Relaxed structures: LuPtAs

In LuPtAs, one Pt atom in 12 was replaced by Al, Ni or Au. All runs used one cell of 36 atoms, in which the atoms and the lattice relaxed.

LuPtAs (P63/mmc), relaxed in r2SCAN+rVV10:
{"group": "P6_3/mmc", "cell": {"a": 4.22, "c": 14.825}, "sites": [["As", "4f", "1/3", "2/3", 0.1141], ["Lu", "2a", 0, 0, 0], ["Lu", "2b", 0, 0, 0.25], ["Pt", "4f", "1/3", "2/3", 0.638]]}

Al substituting for Pt in LuPtAs (P63/mmc), 1 in 12, relaxed in r2SCAN:
{"group": "P31m", "cell": {"a": 7.3, "c": 15.193}, "sites": [["Al", "1a", 0, 0, 0.8361], ["As", "1a", 0, 0, 0.1134], ["As", "1a", 0, 0, 0.3861], ["As", "2b", "1/3", "2/3", 0.1157], ["As", "2b", "1/3", "2/3", 0.3862], ["As", "3c", 0, 0.3191, 0.61], ["As", "3c", 0, 0.3222, 0.8924], ["Lu", "3c", 0, 0.625, 0.7417], ["Lu", "3c", 0, 0.6601, 0.0071], ["Lu", "3c", 0, 0.6665, 0.2509], ["Lu", "3c", 0, 0.6718, 0.4964], ["Pt", "1a", 0, 0, 0.6781], ["Pt", "2b", "1/3", "2/3", 0.6238], ["Pt", "2b", "1/3", "2/3", 0.8673], ["Pt", "3c", 0, 0.3334, 0.1425], ["Pt", "3c", 0, 0.3342, 0.3592]]}

Al substituting for Pt in LuPtAs (P63/mmc), 1 in 12, relaxed in PBEsol:
{"group": "P31m", "cell": {"a": 7.284, "c": 14.872}, "sites": [["Al", "1a", 0, 0, 0.832], ["As", "1a", 0, 0, 0.1125], ["As", "1a", 0, 0, 0.3861], ["As", "2b", "1/3", "2/3", 0.1143], ["As", "2b", "1/3", "2/3", 0.3886], ["As", "3c", 0, 0.321, 0.8904], ["As", "3c", 0, 0.3222, 0.61], ["Lu", "3c", 0, 0.6268, 0.7432], ["Lu", "3c", 0, 0.6643, 0.007], ["Lu", "3c", 0, 0.6669, 0.251], ["Lu", "3c", 0, 0.6749, 0.4967], ["Pt", "1a", 0, 0, 0.6686], ["Pt", "2b", "1/3", "2/3", 0.6243], ["Pt", "2b", "1/3", "2/3", 0.8711], ["Pt", "3c", 0, 0.3341, 0.1446], ["Pt", "3c", 0, 0.3344, 0.3585]]}

Al substituting for Pt in LuPtAs (P63/mmc), 1 in 12, relaxed in r2SCAN+rVV10:
{"group": "P31m", "cell": {"a": 7.282, "c": 15.059}, "sites": [["Al", "1a", 0, 0, 0.8348], ["As", "1a", 0, 0, 0.113], ["As", "1a", 0, 0, 0.3862], ["As", "2b", "1/3", "2/3", 0.1154], ["As", "2b", "1/3", "2/3", 0.3867], ["As", "3c", 0, 0.3202, 0.6099], ["As", "3c", 0, 0.3214, 0.8917], ["Lu", "3c", 0, 0.6259, 0.7422], ["Lu", "3c", 0, 0.661, 0.0071], ["Lu", "3c", 0, 0.6666, 0.2509], ["Lu", "3c", 0, 0.6725, 0.4965], ["Pt", "1a", 0, 0, 0.6751], ["Pt", "2b", "1/3", "2/3", 0.6243], ["Pt", "2b", "1/3", "2/3", 0.8683], ["Pt", "3c", 0, 0.3336, 0.1432], ["Pt", "3c", 0, 0.3342, 0.359]]}

Al substituting for Pt in LuPtAs (P63/mmc), 1 in 12, relaxed in HSE06:
{"group": "P31m", "cell": {"a": 7.31, "c": 15.198}, "sites": [["Al", "1a", 0, 0, 0.8337], ["As", "1a", 0, 0, 0.1153], ["As", "1a", 0, 0, 0.3846], ["As", "2b", "1/3", "2/3", 0.1166], ["As", "2b", "1/3", "2/3", 0.3853], ["As", "3c", 0, 0.3211, 0.6108], ["As", "3c", 0, 0.3217, 0.8906], ["Lu", "3c", 0, 0.6272, 0.7421], ["Lu", "3c", 0, 0.6617, 0.007], ["Lu", "3c", 0, 0.6662, 0.2511], ["Lu", "3c", 0, 0.6731, 0.4969], ["Pt", "1a", 0, 0, 0.6743], ["Pt", "2b", "1/3", "2/3", 0.6241], ["Pt", "2b", "1/3", "2/3", 0.8694], ["Pt", "3c", 0, 0.3336, 0.1404], ["Pt", "3c", 0, 0.334, 0.3615]]}

Ni substituting for Pt in LuPtAs (P63/mmc), 1 in 12, relaxed in r2SCAN:
{"group": "P31m", "cell": {"a": 7.297, "c": 14.94}, "sites": [["As", "1a", 0, 0, 0.1127], ["As", "1a", 0, 0, 0.3862], ["As", "2b", "1/3", "2/3", 0.1134], ["As", "2b", "1/3", "2/3", 0.3863], ["As", "3c", 0, 0.3143, 0.8823], ["As", "3c", 0, 0.3326, 0.6149], ["Lu", "3c", 0, 0.6649, 0.7515], ["Lu", "3c", 0, 0.6653, 0.9989], ["Lu", "3c", 0, 0.6667, 0.2499], ["Lu", "3c", 0, 0.6681, 0.5006], ["Ni", "1a", 0, 0, 0.8569], ["Pt", "1a", 0, 0, 0.643], ["Pt", "2b", "1/3", "2/3", 0.6378], ["Pt", "2b", "1/3", "2/3", 0.8664], ["Pt", "3c", 0, 0.3333, 0.3622], ["Pt", "3c", 0, 0.3336, 0.1376]]}

Ni substituting for Pt in LuPtAs (P63/mmc), 1 in 12, relaxed in PBEsol:
{"group": "P31m", "cell": {"a": 7.274, "c": 14.683}, "sites": [["As", "1a", 0, 0, 0.112], ["As", "1a", 0, 0, 0.3873], ["As", "2b", "1/3", "2/3", 0.1117], ["As", "2b", "1/3", "2/3", 0.3878], ["As", "3c", 0, 0.3142, 0.8828], ["As", "3c", 0, 0.3322, 0.614], ["Lu", "3c", 0, 0.663, 0.7516], ["Lu", "3c", 0, 0.6667, 0.999], ["Lu", "3c", 0, 0.6668, 0.25], ["Lu", "3c", 0, 0.6691, 0.5007], ["Ni", "1a", 0, 0, 0.8532], ["Pt", "1a", 0, 0, 0.6455], ["Pt", "2b", "1/3", "2/3", 0.6379], ["Pt", "2b", "1/3", "2/3", 0.8665], ["Pt", "3c", 0, 0.3334, 0.361], ["Pt", "3c", 0, 0.334, 0.139]]}

Ni substituting for Pt in LuPtAs (P63/mmc), 1 in 12, relaxed in r2SCAN+rVV10:
{"group": "P31m", "cell": {"a": 7.278, "c": 14.822}, "sites": [["As", "1a", 0, 0, 0.1123], ["As", "1a", 0, 0, 0.3865], ["As", "2b", "1/3", "2/3", 0.1132], ["As", "2b", "1/3", "2/3", 0.3866], ["As", "3c", 0, 0.3146, 0.8824], ["As", "3c", 0, 0.3329, 0.6148], ["Lu", "3c", 0, 0.6648, 0.9989], ["Lu", "3c", 0, 0.6659, 0.7515], ["Lu", "3c", 0, 0.6667, 0.2499], ["Lu", "3c", 0, 0.6676, 0.5006], ["Ni", "1a", 0, 0, 0.8578], ["Pt", "1a", 0, 0, 0.642], ["Pt", "2b", "1/3", "2/3", 0.6383], ["Pt", "2b", "1/3", "2/3", 0.8659], ["Pt", "3c", 0, 0.3333, 0.3619], ["Pt", "3c", 0, 0.3336, 0.1379]]}

Ni substituting for Pt in LuPtAs (P63/mmc), 1 in 12, relaxed in HSE06:
{"group": "P31m", "cell": {"a": 7.305, "c": 14.968}, "sites": [["As", "1a", 0, 0, 0.1139], ["As", "1a", 0, 0, 0.3854], ["As", "2b", "1/3", "2/3", 0.1142], ["As", "2b", "1/3", "2/3", 0.3851], ["As", "3c", 0, 0.3166, 0.8814], ["As", "3c", 0, 0.3334, 0.6161], ["Lu", "3c", 0, 0.6654, 0.9987], ["Lu", "3c", 0, 0.6662, 0.5004], ["Lu", "3c", 0, 0.6667, 0.2499], ["Lu", "3c", 0, 0.6683, 0.7515], ["Ni", "1a", 0, 0, 0.8641], ["Pt", "1a", 0, 0, 0.6367], ["Pt", "2b", "1/3", "2/3", 0.6371], ["Pt", "2b", "1/3", "2/3", 0.8672], ["Pt", "3c", 0, 0.3331, 0.3638], ["Pt", "3c", 0, 0.3336, 0.1358]]}

Au substituting for Pt in LuPtAs (P63/mmc), 1 in 12, relaxed in r2SCAN:
{"group": "P31m", "cell": {"a": 7.335, "c": 14.975}, "sites": [["As", "1a", 0, 0, 0.1134], ["As", "1a", 0, 0, 0.3851], ["As", "2b", "1/3", "2/3", 0.1149], ["As", "2b", "1/3", "2/3", 0.3869], ["As", "3c", 0, 0.3304, 0.6121], ["As", "3c", 0, 0.3361, 0.8903], ["Au", "1a", 0, 0, 0.847], ["Lu", "3c", 0, 0.6521, 0.747], ["Lu", "3c", 0, 0.6666, 0.2509], ["Lu", "3c", 0, 0.6675, 0.0027], ["Lu", "3c", 0, 0.6704, 0.4989], ["Pt", "1a", 0, 0, 0.6463], ["Pt", "2b", "1/3", "2/3", 0.6345], ["Pt", "2b", "1/3", "2/3", 0.8639], ["Pt", "3c", 0, 0.3335, 0.1394], ["Pt", "3c", 0, 0.3338, 0.3614]]}

Au substituting for Pt in LuPtAs (P63/mmc), 1 in 12, relaxed in PBEsol:
{"group": "P31m", "cell": {"a": 7.311, "c": 14.721}, "sites": [["As", "1a", 0, 0, 0.1128], ["As", "1a", 0, 0, 0.3859], ["As", "2b", "1/3", "2/3", 0.1136], ["As", "2b", "1/3", "2/3", 0.388], ["As", "3c", 0, 0.3306, 0.6112], ["As", "3c", 0, 0.3363, 0.8913], ["Au", "1a", 0, 0, 0.8489], ["Lu", "3c", 0, 0.6536, 0.747], ["Lu", "3c", 0, 0.6665, 0.2508], ["Lu", "3c", 0, 0.6678, 0.0024], ["Lu", "3c", 0, 0.6702, 0.4989], ["Pt", "1a", 0, 0, 0.6459], ["Pt", "2b", "1/3", "2/3", 0.6354], ["Pt", "2b", "1/3", "2/3", 0.8626], ["Pt", "3c", 0, 0.3335, 0.1403], ["Pt", "3c", 0, 0.3338, 0.3606]]}

Au substituting for Pt in LuPtAs (P63/mmc), 1 in 12, relaxed in r2SCAN+rVV10:
{"group": "P31m", "cell": {"a": 7.316, "c": 14.85}, "sites": [["As", "1a", 0, 0, 0.1133], ["As", "1a", 0, 0, 0.3853], ["As", "2b", "1/3", "2/3", 0.1146], ["As", "2b", "1/3", "2/3", 0.3871], ["As", "3c", 0, 0.3305, 0.612], ["As", "3c", 0, 0.3361, 0.8904], ["Au", "1a", 0, 0, 0.8478], ["Lu", "3c", 0, 0.6529, 0.747], ["Lu", "3c", 0, 0.6666, 0.2508], ["Lu", "3c", 0, 0.6676, 0.0026], ["Lu", "3c", 0, 0.6702, 0.4989], ["Pt", "1a", 0, 0, 0.646], ["Pt", "2b", "1/3", "2/3", 0.6349], ["Pt", "2b", "1/3", "2/3", 0.8634], ["Pt", "3c", 0, 0.3335, 0.1397], ["Pt", "3c", 0, 0.3338, 0.3611]]}

Au substituting for Pt in LuPtAs (P63/mmc), 1 in 12, relaxed in HSE06:
{"group": "P31m", "cell": {"a": 7.344, "c": 14.99}, "sites": [["As", "1a", 0, 0, 0.1146], ["As", "1a", 0, 0, 0.3839], ["As", "2b", "1/3", "2/3", 0.1159], ["As", "2b", "1/3", "2/3", 0.3857], ["As", "3c", 0, 0.3305, 0.6133], ["As", "3c", 0, 0.3362, 0.8889], ["Au", "1a", 0, 0, 0.8496], ["Lu", "3c", 0, 0.6525, 0.7468], ["Lu", "3c", 0, 0.6666, 0.2508], ["Lu", "3c", 0, 0.6675, 0.0027], ["Lu", "3c", 0, 0.6707, 0.499], ["Pt", "1a", 0, 0, 0.6453], ["Pt", "2b", "1/3", "2/3", 0.633], ["Pt", "2b", "1/3", "2/3", 0.8651], ["Pt", "3c", 0, 0.3335, 0.1377], ["Pt", "3c", 0, 0.3338, 0.3631]]}
